Relaxed structures: Zr3N4

In Zr3N4, one N atom in 28 (3-fold site) was replaced by C, O or P. All runs used one cell of 49 atoms, in which the atoms and the lattice relaxed.

Zr3N4 (R-3m), relaxed in r2SCAN+D3(BJ)-ATM:
{"group": "R-3m", "cell": {"a": 3.427, "c": 25.272}, "sites": [["N", "6c", 0, 0, 0.1321], ["N", "6c", 0, 0, 0.3783], ["Zr", "3a", 0, 0, 0], ["Zr", "6c", 0, 0, 0.222]]}

C substituting for N (3-fold site) in Zr3N4 (R-3m), 1 in 28, relaxed in r2SCAN:
{"group": "R3", "cell": {"a": 9.083, "c": 25.414}, "sites": [["C", "3a", 0, 0, 0.9064], ["N", "3a", 0, 0, 0.1533], ["N", "3a", 0, 0, 0.4179], ["N", "3a", 0, 0, 0.6641], ["N", "9b", 0.046, 0.2363, 0.5741], ["N", "9b", 0.0479, 0.2392, 0.8198], ["N", "9b", 0.0481, 0.2384, 0.0843], ["N", "9b", 0.0511, 0.2382, 0.3311], ["N", "9b", 0.1426, 0.7123, 0.9073], ["N", "9b", 0.1428, 0.7146, 0.6644], ["N", "9b", 0.1429, 0.7142, 0.1535], ["N", "9b", 0.1432, 0.714, 0.4178], ["Zr", "3a", 0, 0, 0.0636], ["Zr", "3a", 0, 0, 0.286], ["Zr", "3a", 0, 0, 0.508], ["Zr", "9b", 0.0468, 0.2351, 0.9522], ["Zr", "9b", 0.0477, 0.2383, 0.7302], ["Zr", "9b", 0.0484, 0.2383, 0.1745], ["Zr", "9b", 0.1423, 0.7134, 0.0636], ["Zr", "9b", 0.1436, 0.7141, 0.5084], ["Zr", "9b", 0.1441, 0.7166, 0.2857]]}

C substituting for N (3-fold site) in Zr3N4 (R-3m), 1 in 28, relaxed in PBEsol:
{"group": "R3", "cell": {"a": 9.038, "c": 25.08}, "sites": [["C", "3a", 0, 0, 0.192], ["N", "3a", 0, 0, 0.4389], ["N", "3a", 0, 0, 0.7038], ["N", "3a", 0, 0, 0.95], ["N", "9b", 0.0464, 0.2365, 0.8595], ["N", "9b", 0.0479, 0.2383, 0.3702], ["N", "9b", 0.048, 0.2392, 0.1054], ["N", "9b", 0.0506, 0.238, 0.617], ["N", "9b", 0.1423, 0.7145, 0.9504], ["N", "9b", 0.1425, 0.7125, 0.1928], ["N", "9b", 0.1431, 0.7143, 0.4389], ["N", "9b", 0.1433, 0.7143, 0.7038], ["Zr", "3a", 0, 0, 0.3489], ["Zr", "3a", 0, 0, 0.5718], ["Zr", "3a", 0, 0, 0.794], ["Zr", "9b", 0.0472, 0.2353, 0.238], ["Zr", "9b", 0.0478, 0.2382, 0.0155], ["Zr", "9b", 0.0483, 0.2383, 0.4606], ["Zr", "9b", 0.1423, 0.7135, 0.3489], ["Zr", "9b", 0.1435, 0.7143, 0.7944], ["Zr", "9b", 0.1438, 0.7161, 0.5714]]}

C substituting for N (3-fold site) in Zr3N4 (R-3m), 1 in 28, relaxed in r2SCAN+D3(BJ)-ATM:
{"group": "R3", "cell": {"a": 9.069, "c": 25.325}, "sites": [["C", "3a", 0, 0, 0.7635], ["N", "3a", 0, 0, 0.0104], ["N", "3a", 0, 0, 0.2751], ["N", "3a", 0, 0, 0.5213], ["N", "9b", 0.0461, 0.2364, 0.4312], ["N", "9b", 0.0479, 0.2392, 0.677], ["N", "9b", 0.048, 0.2384, 0.9414], ["N", "9b", 0.051, 0.2381, 0.1883], ["N", "9b", 0.1426, 0.7146, 0.5217], ["N", "9b", 0.1426, 0.7124, 0.7644], ["N", "9b", 0.143, 0.7142, 0.0106], ["N", "9b", 0.1432, 0.7141, 0.275], ["Zr", "3a", 0, 0, 0.1431], ["Zr", "3a", 0, 0, 0.3652], ["Zr", "3a", 0, 0, 0.9207], ["Zr", "9b", 0.0468, 0.2351, 0.8093], ["Zr", "9b", 0.0477, 0.2382, 0.5873], ["Zr", "9b", 0.0484, 0.2382, 0.0317], ["Zr", "9b", 0.1423, 0.7134, 0.9207], ["Zr", "9b", 0.1435, 0.7141, 0.3655], ["Zr", "9b", 0.1439, 0.7163, 0.1429]]}

C substituting for N (3-fold site) in Zr3N4 (R-3m), 1 in 28, relaxed in HSE06:
{"group": "R3", "cell": {"a": 9.05, "c": 25.278}, "sites": [["C", "3a", 0, 0, 0.2365], ["N", "3a", 0, 0, 0.4788], ["N", "3a", 0, 0, 0.725], ["N", "3a", 0, 0, 0.9895], ["N", "9b", 0.0458, 0.8093, 0.9021], ["N", "9b", 0.0474, 0.8097, 0.3917], ["N", "9b", 0.0477, 0.8094, 0.1452], ["N", "9b", 0.0478, 0.8098, 0.6561], ["N", "9b", 0.1422, 0.4278, 0.9896], ["N", "9b", 0.1427, 0.4284, 0.7252], ["N", "9b", 0.1433, 0.4303, 0.2354], ["N", "9b", 0.1459, 0.4285, 0.4785], ["Zr", "3a", 0, 0, 0.0791], ["Zr", "3a", 0, 0, 0.6351], ["Zr", "3a", 0, 0, 0.8569], ["Zr", "9b", 0.0471, 0.8092, 0.7457], ["Zr", "9b", 0.0475, 0.8099, 0.3013], ["Zr", "9b", 0.0494, 0.8106, 0.5238], ["Zr", "9b", 0.1428, 0.4286, 0.0791], ["Zr", "9b", 0.1434, 0.4284, 0.6352], ["Zr", "9b", 0.1447, 0.4308, 0.8573]]}

O substituting for N (3-fold site) in Zr3N4 (R-3m), 1 in 28, relaxed in r2SCAN:
{"group": "R3", "cell": {"a": 9.085, "c": 25.386}, "sites": [["N", "3a", 0, 0, 0.3349], ["N", "3a", 0, 0, 0.5824], ["N", "3a", 0, 0, 0.8464], ["N", "9b", 0.0472, 0.8093, 0.0029], ["N", "9b", 0.0481, 0.8082, 0.2486], ["N", "9b", 0.0493, 0.8108, 0.7597], ["N", "9b", 0.05, 0.8115, 0.5134], ["N", "9b", 0.1386, 0.4292, 0.3356], ["N", "9b", 0.1418, 0.4297, 0.5819], ["N", "9b", 0.1441, 0.4275, 0.093], ["N", "9b", 0.1448, 0.431, 0.8459], ["O", "3a", 0, 0, 0.0936], ["Zr", "3a", 0, 0, 0.4921], ["Zr", "3a", 0, 0, 0.7152], ["Zr", "3a", 0, 0, 0.9368], ["Zr", "9b", 0.0403, 0.8052, 0.3812], ["Zr", "9b", 0.0482, 0.8069, 0.1598], ["Zr", "9b", 0.0499, 0.8111, 0.603], ["Zr", "9b", 0.1345, 0.4176, 0.7129], ["Zr", "9b", 0.1417, 0.4294, 0.4921], ["Zr", "9b", 0.1438, 0.4298, 0.9363]]}

O substituting for N (3-fold site) in Zr3N4 (R-3m), 1 in 28, relaxed in PBEsol:
{"group": "R3", "cell": {"a": 9.044, "c": 25.008}, "sites": [["N", "3a", 0, 0, 0.4391], ["N", "3a", 0, 0, 0.7034], ["N", "3a", 0, 0, 0.9509], ["N", "9b", 0.0441, 0.238, 0.6169], ["N", "9b", 0.0457, 0.2372, 0.3706], ["N", "9b", 0.047, 0.2356, 0.1064], ["N", "9b", 0.049, 0.2387, 0.8593], ["N", "9b", 0.1415, 0.7146, 0.7039], ["N", "9b", 0.1431, 0.7137, 0.9496], ["N", "9b", 0.144, 0.7156, 0.1925], ["N", "9b", 0.1449, 0.7167, 0.4388], ["O", "3a", 0, 0, 0.1922], ["Zr", "3a", 0, 0, 0.3485], ["Zr", "3a", 0, 0, 0.5705], ["Zr", "3a", 0, 0, 0.794], ["Zr", "9b", 0.0458, 0.2373, 0.4607], ["Zr", "9b", 0.0473, 0.2369, 0.0158], ["Zr", "9b", 0.0498, 0.2481, 0.2394], ["Zr", "9b", 0.1395, 0.7086, 0.5713], ["Zr", "9b", 0.14, 0.7148, 0.793], ["Zr", "9b", 0.1442, 0.7163, 0.349]]}

O substituting for N (3-fold site) in Zr3N4 (R-3m), 1 in 28, relaxed in r2SCAN+D3(BJ)-ATM:
{"group": "R3", "cell": {"a": 9.07, "c": 25.292}, "sites": [["N", "3a", 0, 0, 0.4776], ["N", "3a", 0, 0, 0.7253], ["N", "3a", 0, 0, 0.9892], ["N", "9b", 0.0471, 0.8095, 0.1457], ["N", "9b", 0.048, 0.8081, 0.3915], ["N", "9b", 0.0492, 0.8106, 0.9027], ["N", "9b", 0.05, 0.8116, 0.6563], ["N", "9b", 0.1388, 0.4289, 0.4784], ["N", "9b", 0.1418, 0.4296, 0.7247], ["N", "9b", 0.1439, 0.4276, 0.2359], ["N", "9b", 0.1449, 0.4311, 0.9887], ["O", "3a", 0, 0, 0.2364], ["Zr", "3a", 0, 0, 0.0797], ["Zr", "3a", 0, 0, 0.635], ["Zr", "3a", 0, 0, 0.8581], ["Zr", "9b", 0.041, 0.8057, 0.524], ["Zr", "9b", 0.0482, 0.8068, 0.3026], ["Zr", "9b", 0.0499, 0.811, 0.7459], ["Zr", "9b", 0.1348, 0.418, 0.8558], ["Zr", "9b", 0.1417, 0.4294, 0.6349], ["Zr", "9b", 0.1439, 0.4299, 0.0792]]}

P substituting for N (3-fold site) in Zr3N4 (R-3m), 1 in 28, relaxed in r2SCAN:
{"group": "R3", "cell": {"a": 9.152, "c": 25.611}, "sites": [["N", "3a", 0, 0, 0.3365], ["N", "3a", 0, 0, 0.5811], ["N", "3a", 0, 0, 0.848], ["N", "9b", 0.0497, 0.811, 0.2488], ["N", "9b", 0.051, 0.8126, 0.5126], ["N", "9b", 0.0515, 0.8178, 0.7584], ["N", "9b", 0.0544, 0.8055, 0.0015], ["N", "9b", 0.14, 0.4233, 0.8489], ["N", "9b", 0.1404, 0.4291, 0.0914], ["N", "9b", 0.1452, 0.4278, 0.5845], ["N", "9b", 0.1497, 0.4298, 0.3347], ["P", "3a", 0, 0, 0.096], ["Zr", "3a", 0, 0, 0.4922], ["Zr", "3a", 0, 0, 0.7158], ["Zr", "3a", 0, 0, 0.9371], ["Zr", "9b", 0.0351, 0.8016, 0.3804], ["Zr", "9b", 0.0444, 0.8089, 0.6025], ["Zr", "9b", 0.0487, 0.8089, 0.1624], ["Zr", "9b", 0.1214, 0.4065, 0.71], ["Zr", "9b", 0.1436, 0.427, 0.9355], ["Zr", "9b", 0.1437, 0.4306, 0.4925]]}

P substituting for N (3-fold site) in Zr3N4 (R-3m), 1 in 28, relaxed in PBEsol:
{"group": "R3", "cell": {"a": 9.103, "c": 25.245}, "sites": [["N", "3a", 0, 0, 0.1517], ["N", "3a", 0, 0, 0.4188], ["N", "3a", 0, 0, 0.6641], ["N", "9b", 0.0445, 0.2368, 0.5749], ["N", "9b", 0.0493, 0.2388, 0.0821], ["N", "9b", 0.0495, 0.2419, 0.8179], ["N", "9b", 0.0545, 0.2371, 0.3318], ["N", "9b", 0.1388, 0.7184, 0.6651], ["N", "9b", 0.1436, 0.7162, 0.418], ["N", "9b", 0.1469, 0.7188, 0.1536], ["N", "9b", 0.1493, 0.7171, 0.9078], ["P", "3a", 0, 0, 0.9041], ["Zr", "3a", 0, 0, 0.0625], ["Zr", "3a", 0, 0, 0.2844], ["Zr", "3a", 0, 0, 0.5085], ["Zr", "9b", 0.0456, 0.236, 0.1745], ["Zr", "9b", 0.0488, 0.2578, 0.9575], ["Zr", "9b", 0.0494, 0.2382, 0.7307], ["Zr", "9b", 0.1366, 0.705, 0.2859], ["Zr", "9b", 0.1409, 0.7154, 0.5049], ["Zr", "9b", 0.1427, 0.7117, 0.0638]]}

P substituting for N (3-fold site) in Zr3N4 (R-3m), 1 in 28, relaxed in r2SCAN+D3(BJ)-ATM:
{"group": "R3", "cell": {"a": 9.136, "c": 25.516}, "sites": [["N", "3a", 0, 0, 0.4792], ["N", "3a", 0, 0, 0.724], ["N", "3a", 0, 0, 0.9909], ["N", "9b", 0.0496, 0.8108, 0.3916], ["N", "9b", 0.0511, 0.8172, 0.9014], ["N", "9b", 0.0512, 0.8128, 0.6555], ["N", "9b", 0.0537, 0.8055, 0.1444], ["N", "9b", 0.1402, 0.4237, 0.9917], ["N", "9b", 0.1405, 0.4293, 0.2344], ["N", "9b", 0.1449, 0.4278, 0.7274], ["N", "9b", 0.1499, 0.4298, 0.4776], ["P", "3a", 0, 0, 0.2388], ["Zr", "3a", 0, 0, 0.0799], ["Zr", "3a", 0, 0, 0.6349], ["Zr", "3a", 0, 0, 0.8586], ["Zr", "9b", 0.036, 0.8021, 0.5235], ["Zr", "9b", 0.0446, 0.809, 0.7454], ["Zr", "9b", 0.0487, 0.8085, 0.3051], ["Zr", "9b", 0.1225, 0.4073, 0.8526], ["Zr", "9b", 0.1434, 0.4306, 0.6353], ["Zr", "9b", 0.1438, 0.4274, 0.0785]]}

P substituting for N (3-fold site) in Zr3N4 (R-3m), 1 in 28, relaxed in HSE06:
{"group": "R3", "cell": {"a": 9.119, "c": 25.493}, "sites": [["N", "3a", 0, 0, 0.4794], ["N", "3a", 0, 0, 0.724], ["N", "3a", 0, 0, 0.9909], ["N", "9b", 0.0497, 0.811, 0.3916], ["N", "9b", 0.0507, 0.8125, 0.6555], ["N", "9b", 0.0515, 0.8179, 0.9012], ["N", "9b", 0.055, 0.8059, 0.1444], ["N", "9b", 0.1401, 0.4235, 0.9918], ["N", "9b", 0.1402, 0.4292, 0.2342], ["N", "9b", 0.1452, 0.4278, 0.7273], ["N", "9b", 0.1497, 0.4295, 0.4777], ["P", "3a", 0, 0, 0.2388], ["Zr", "3a", 0, 0, 0.0798], ["Zr", "3a", 0, 0, 0.6352], ["Zr", "3a", 0, 0, 0.8587], ["Zr", "9b", 0.0354, 0.8017, 0.5232], ["Zr", "9b", 0.0444, 0.8088, 0.7452], ["Zr", "9b", 0.0486, 0.8088, 0.3054], ["Zr", "9b", 0.1207, 0.4063, 0.853], ["Zr", "9b", 0.1436, 0.427, 0.0783], ["Zr", "9b", 0.1436, 0.4305, 0.6356]]}
